Computed properties of CaTiAs2O8 (C2/m)

CaTiAs2O8 was derived from BaTiAs2O8 (C2/m) by replacing Ba by Ca.

We optimised the atoms and lattice with plane-wave HSE06 in VASP, keeping the symmetry. We then ran TASK (VASP) on the result. For comparison we relaxed it with r2SCAN (VASP) and the machine-learned potential MACE-MPA-0.

Computing times, on virtual CPUs of a shared Intel Xeon server
Method | k-points | One run
HSE06 (VASP) | 3×3×2 | 4.3 min on 8 CPUs
r2SCAN (VASP) | 6×6×4 | 3.8 min on 2 CPUs
TASK (VASP) | 6×6×4 | 31 min on 1 CPU
DD-PBE0 (VASP) | 3×3×2 | 3.9 min on 6 CPUs
HSE06+BSE (VASP) | 5×5×3 | 10 min on 16 CPUs
MACE-MPA-0 | n/a | under 1 s on 1 CPU
One run is the wall time to compute the 12-atom cell from scratch, at fixed geometry with those k-points, plus any analysis of its bands, orbitals and charges, which differs between methods. One run of DD-PBE0 (VASP) leaves out the run for its permittivity. Semilocal runs correct the energies, forces and stresses of HSE06 (VASP) for a coarse k-mesh, and a single run's time leaves them out. The time of a method with +BSE in its name includes its semilocal bands and screening, but not the run whose gap it borrows.

Optical values are for the mean permittivity over polarisations, from direct transitions, broadened by 0.1 eV or more, and lack excitons, local fields and phonons. They have a k-mesh of their own (8×8×6), which can leave them a few per cent off. For HSE06 they come from its own bands, often on a coarser mesh. The onset of absorption is not the band gap. In tests on known crystals, it was typically 23% too low in PBEsol and 8% too low in r2SCAN, but 9% too high with the hybrid HSE06. In tests on transparent crystals, the index at 589 nm was typically 11% too high in PBEsol and 6% too high in r2SCAN, and 3 or 4% off with the hybrid HSE06. In tests on known crystals, the index and extinction at 193 nm were typically 0.1 off, and at times 0.6. A method whose gap is too narrow can find absorption in a crystal that is really transparent at that wavelength. TASK is a meta-GGA for band gaps, whose exchange depends strongly on the kinetic energy density, with LDA correlation. The HSE06 k-mesh is coarse, which can put its gap about 0.1 eV off.

Monoclinic, C2/m (No. 12), with a = 8.233 Å, b = 5.482 Å, c = 7.092 Å, β = 90.7°
O 4i (0.226, 0, 0.542), 4i (0.721, 0, 0.063), 8j (0.023, 0.245, 0.297)
Ti 2c (0, 0, 1/2)
As 4i (0.641, 0, 0.274)
Ca 2a (0, 0, 0)

Ca has 6 O at 2.34 to 2.50 Å; Ti has 6 O at 1.88 to 1.98 Å; As has 4 O at 1.65 to 1.71 Å.

Property | HSE06 | r2SCAN | MACE-MPA-0 | TASK
Band gap (eV) | 3.86 | 2.48 | n/a | 3.05
Formation energy (eV/atom) | −2.169 | −2.274 | −2.208 | n/a
Volume per atom (Å³) | 13.33 | 13.14 | 13.84 | n/a
Onset of strong absorption (10 per μm), in eV | 5.09 | 3.74 | n/a | n/a
Reflectance at 589 nm (%) | 8.7 | 11.8 | n/a | n/a
Refractive index at 589 nm | 1.84 | 2.04 | n/a | n/a
Extinction coefficient at 193 nm | 0.55 | 0.67 | n/a | n/a

In HSE06 the gap is direct. PBEsol in the program GPAW disagrees on the extinction coefficient at 193 nm, giving 0.99. Excitons were added by the Bethe-Salpeter equation (HSE06+BSE, in VASP), on r2SCAN bands moved rigidly to the gap of HSE06. In tests, such excitons' binding energies lay 10 to 90% above those of published calculations. The ions are held still. In a polar crystal their screening weakens the real binding, at times severalfold if it is well under 1 eV. The equation's k-mesh and limited bands can put its refractive index 5% off, or 10% near the absorption edge. HSE06's gap is often 1 to 3 eV too narrow in a wide-gap crystal, and about 1 eV in a thin film, which puts the excitons too low by as much, and an index up to 15% too high. In HSE06+BSE, the lowest direct exciton's binding energy is 0.87 eV and the mean refractive index at 589 nm is 2.02. The binding energy counts from the smallest direct gap, and that exciton is dark or weak.

At 0 K, MACE-MPA-0 finds no imaginary vibration in a supercell of 48 atoms.